Relaxed structures: RuPtAl2

In RuPtAl2, every Ru atom was replaced by Mo or W. Each began in the structure of RuPtAl2, and the atoms and the lattice relaxed within its symmetry.

RuPtAl2 (P4/mmm), relaxed in AM05+SOC (VASP):
{"group": "P4/mmm", "cell": {"a": 4.164, "c": 3.108}, "sites": [["Al", "2e", 0, 0.5, 0.5], ["Pt", "1c", 0.5, 0.5, 0], ["Ru", "1a", 0, 0, 0]]}

MoPtAl2 (P4/mmm), relaxed in AM05+SOC (VASP):
{"group": "P4/mmm", "cell": {"a": 4.162, "c": 3.324}, "sites": [["Al", "2e", 0, 0.5, 0.5], ["Mo", "1a", 0, 0, 0], ["Pt", "1c", 0.5, 0.5, 0]]}

MoPtAl2 (P4/mmm), relaxed in r2SCAN (our DFT code):
{"group": "P4/mmm", "cell": {"a": 4.151, "c": 3.387}, "sites": [["Al", "2e", 0, 0.5, 0.5], ["Mo", "1a", 0, 0, 0], ["Pt", "1c", 0.5, 0.5, 0]]}

WPtAl2 (P4/mmm), unstable to distortion according to a learned potential, relaxed in AM05+SOC (VASP):
{"group": "P4/mmm", "cell": {"a": 4.405, "c": 2.971}, "sites": [["Al", "2e", 0, 0.5, 0.5], ["Pt", "1c", 0.5, 0.5, 0], ["W", "1a", 0, 0, 0]]}

WPtAl2 (P4/mmm), unstable to distortion according to a learned potential, relaxed in r2SCAN (our DFT code):
{"group": "P4/mmm", "cell": {"a": 4.429, "c": 2.969}, "sites": [["Al", "2e", 0, 0.5, 0.5], ["Pt", "1c", 0.5, 0.5, 0], ["W", "1a", 0, 0, 0]]}
